Tetragonal Ga2SiTe from first principles

Ga2SiTe was modelled from Ga2GeTe (I-42d) by rearranging the Ge and Te atoms into a pattern of space group I-4, then replacing Ge by Si.

Method
We optimised the atoms and lattice with plane-wave r2SCAN in VASP, keeping the symmetry. For comparison we relaxed it with the hybrid HSE06 (VASP) and PBEsol (GPAW).

Computing times, on virtual CPUs of a shared Intel Xeon server
Method | k-points | One run
r2SCAN (VASP) | 6×6×6 | not given
PBEsol (GPAW) | 6×6×6 | 1.8 min on 2 CPUs
GLLB-SC (GPAW) | 6×6×6 | 1.7 min on 2 CPUs
TASK (GPAW) | 6×6×6 | 2.8 min on 2 CPUs
HSEsol (VASP) | 3×3×3 | not given
HSE06 (VASP) | 3×3×3 | not given
One run is the wall time to compute the 8-atom cell from scratch, at fixed geometry with those k-points, plus any analysis of its bands, orbitals and charges, which differs between methods. Semilocal runs correct the energies, forces and stresses of HSEsol (VASP) and HSE06 (VASP) for a coarse k-mesh, and a single run's time leaves them out.

Spin-orbit coupling is left out of the properties listed below, though the crystal holds Te. The HSE06 k-mesh is coarse, which can put its gap about 0.05 eV off.

Structure
The crystal is tetragonal (I-42d). Its primitive cell in extended XYZ format, in Å:
8
Lattice="-2.9538 2.9538 5.914 2.9538 -2.9538 5.914 2.9538 2.9538 -5.914" pbc="T T T"
Ga 1.18 1.477 4.435
Ga 1.477 -1.18 7.392
Ga 1.774 1.477 -1.478
Ga 1.477 4.133 1.478
Si 0 2.954 2.957
Si 0 0 5.914
Te 0 0 0
Te 2.954 0 2.957

Ga has 2 Si at 2.40 and 2 Te at 2.74 Å.

Stability
At 0 K, PBEsol finds no imaginary vibration at the zone centre.

Properties
Band gap (eV): r2SCAN gives 1.10, HSE06 gives 1.45, PBEsol gives 0.76
Formation energy (eV/atom): r2SCAN gives −0.197, HSE06 gives −0.206, PBEsol gives −0.107
Volume per atom (Å³): r2SCAN gives 25.80, HSE06 gives 26.00, PBEsol gives 25.81
Bulk modulus (GPa): r2SCAN gives 57, PBEsol gives 57
Harmonic-mean electron mass (m_e): PBEsol gives 0.154
Harmonic-mean hole mass (m_e): r2SCAN gives 0.17, HSE06 gives 0.18, PBEsol gives 0.13

In r2SCAN the gap is indirect; the valence edge is mainly Te p, Si p and Ga p; the conduction edge is mainly Ga s and Ga p.